Relaxed structures: In2PbBr2I2

Biaxial strain was applied to In2PbBr2I2 in the (100) plane. Positive strain is tensile. Indices refer to the conventional cell of the ordered crystal (C2/m). The atoms and the rest of the lattice relaxed, so that the only stress is the imposed one.

In2PbBr2I2 (C2/m), relaxed in r2SCAN:
{"group": "C2/m", "cell": {"a": 16.141, "b": 4.47, "c": 8.228, "beta": 112.78}, "sites": [["Br", "4i", 0.0188, 0.5, 0.7639], ["I", "4i", 0.2127, 0, 0.2421], ["In", "4i", 0.1295, 0, 0.5635], ["Pb", "2a", 0, 0, 0]]}

In2PbBr2I2 (C2/m), +0.8% biaxial strain in the (100) plane, relaxed in r2SCAN:
{"group": "C2/m", "cell": {"a": 16.024, "b": 4.506, "c": 8.287, "beta": 113.0}, "sites": [["Br", "4i", 0.019, 0.5, 0.7667], ["I", "4i", 0.214, 0, 0.2459], ["In", "4i", 0.1278, 0, 0.5602], ["Pb", "2a", 0, 0, 0]]}

In2PbBr2I2 (C2/m), +0.8% biaxial strain in the (100) plane, relaxed in PBEsol:
{"group": "C2/m", "cell": {"a": 15.442, "b": 4.411, "c": 8.264, "beta": 112.82}, "sites": [["Br", "4i", 0.0205, 0.5, 0.7654], ["I", "4i", 0.217, 0, 0.2525], ["In", "4i", 0.1213, 0, 0.5481], ["Pb", "2a", 0, 0, 0]]}

In2PbBr2I2 (C2/m), +1.6% biaxial strain in the (100) plane, relaxed in r2SCAN:
{"group": "C2/m", "cell": {"a": 15.934, "b": 4.542, "c": 8.353, "beta": 113.27}, "sites": [["Br", "4i", 0.019, 0.5, 0.7695], ["I", "4i", 0.2151, 0, 0.2496], ["In", "4i", 0.1264, 0, 0.5569], ["Pb", "2a", 0, 0, 0]]}

In2PbBr2I2 (C2/m), +1.6% biaxial strain in the (100) plane, relaxed in PBEsol:
{"group": "C2/m", "cell": {"a": 15.396, "b": 4.446, "c": 8.329, "beta": 113.17}, "sites": [["Br", "4i", 0.0201, 0.5, 0.7677], ["I", "4i", 0.2178, 0, 0.2557], ["In", "4i", 0.1205, 0, 0.5454], ["Pb", "2a", 0, 0, 0]]}

In2PbBr2I2 (C2/m), +2.4% biaxial strain in the (100) plane, relaxed in r2SCAN:
{"group": "C2/m", "cell": {"a": 15.862, "b": 4.578, "c": 8.419, "beta": 113.58}, "sites": [["Br", "4i", 0.0188, 0.5, 0.7721], ["I", "4i", 0.2161, 0, 0.2532], ["In", "4i", 0.1252, 0, 0.5536], ["Pb", "2a", 0, 0, 0]]}

In2PbBr2I2 (C2/m), +2.4% biaxial strain in the (100) plane, relaxed in PBEsol:
{"group": "C2/m", "cell": {"a": 15.361, "b": 4.481, "c": 8.395, "beta": 113.56}, "sites": [["Br", "4i", 0.0195, 0.5, 0.7699], ["I", "4i", 0.2187, 0, 0.2586], ["In", "4i", 0.1198, 0, 0.5423], ["Pb", "2a", 0, 0, 0]]}

In2PbBr2I2 (C2/m), +2.4% biaxial strain in the (100) plane, other dimensions held, relaxed in r2SCAN:
{"group": "C2/m", "cell": {"a": 16.201, "b": 4.578, "c": 8.419, "beta": 113.23}, "sites": [["Br", "4i", 0.0172, 0.5, 0.7701], ["I", "4i", 0.2131, 0, 0.2508], ["In", "4i", 0.1292, 0, 0.5581], ["Pb", "2a", 0, 0, 0]]}

In2PbBr2I2 (C2/m), +2.4% biaxial strain in the (100) plane, other dimensions held, relaxed in PBEsol:
{"group": "C2/m", "cell": {"a": 15.565, "b": 4.481, "c": 8.395, "beta": 113.01}, "sites": [["Br", "4i", 0.0185, 0.5, 0.7684], ["I", "4i", 0.2166, 0, 0.257], ["In", "4i", 0.122, 0, 0.5461], ["Pb", "2a", 0, 0, 0]]}
